Relaxed structures: LiFePO4

Biaxial strain was applied to LiFePO4 in the (001) plane. Positive strain is tensile. The atoms and the rest of the lattice relaxed, so that the only stress is the imposed one.

LiFePO4 (Pnma), spin-polarized, not the ground state, relaxed in PBEsol (VASP):
{"group": "Pnma", "cell": {"a": 10.23, "b": 5.965, "c": 4.68}, "sites": [["Fe", "4c", 0.2195, 0.75, 0.479], ["Li", "4a", 0, 0, 0], ["O", "4c", 0.0443, 0.75, 0.7069], ["O", "4c", 0.095, 0.25, 0.7508], ["O", "8d", 0.1678, 0.0437, 0.2893], ["P", "4c", 0.0951, 0.25, 0.4233]]}

LiFePO4 (Pnma), -1% biaxial strain in the (001) plane, spin-polarized, not the ground state, relaxed in PBEsol (VASP):
{"group": "Pnma", "cell": {"a": 10.127, "b": 5.905, "c": 4.712}, "sites": [["Fe", "4c", 0.221, 0.75, 0.4782], ["Li", "4a", 0, 0, 0], ["O", "4c", 0.0463, 0.75, 0.7099], ["O", "4c", 0.0936, 0.25, 0.7465], ["O", "8d", 0.1675, 0.0423, 0.2873], ["P", "4c", 0.094, 0.25, 0.4214]]}

LiFePO4 (Pnma), -2% biaxial strain in the (001) plane, spin-polarized, not the ground state, relaxed in PBEsol (VASP):
{"group": "Pnma", "cell": {"a": 10.025, "b": 5.845, "c": 4.745}, "sites": [["Fe", "4c", 0.2226, 0.75, 0.4776], ["Li", "4a", 0, 0, 0], ["O", "4c", 0.0483, 0.75, 0.7128], ["O", "4c", 0.0923, 0.25, 0.742], ["O", "8d", 0.1672, 0.0408, 0.2854], ["P", "4c", 0.0929, 0.25, 0.4195]]}

LiFePO4 (Pnma), -3% biaxial strain in the (001) plane, spin-polarized, not the ground state, relaxed in PBEsol (VASP):
{"group": "Pnma", "cell": {"a": 9.923, "b": 5.786, "c": 4.78}, "sites": [["Fe", "4c", 0.2244, 0.75, 0.4772], ["Li", "4a", 0, 0, 0], ["O", "4c", 0.0504, 0.75, 0.7154], ["O", "4c", 0.091, 0.25, 0.7376], ["O", "8d", 0.1669, 0.0394, 0.2836], ["P", "4c", 0.0918, 0.25, 0.4176]]}

LiFePO4 (Pnma), -3% biaxial strain in the (001) plane, other dimensions held, spin-polarized, not the ground state, relaxed in PBEsol (VASP):
{"group": "Pnma", "cell": {"a": 9.923, "b": 5.786, "c": 4.68}, "sites": [["Fe", "4c", 0.224, 0.75, 0.475], ["Li", "4a", 0, 0, 0], ["O", "4c", 0.0512, 0.75, 0.7174], ["O", "4c", 0.0902, 0.25, 0.743], ["O", "8d", 0.1657, 0.0393, 0.2808], ["P", "4c", 0.091, 0.25, 0.4169]]}
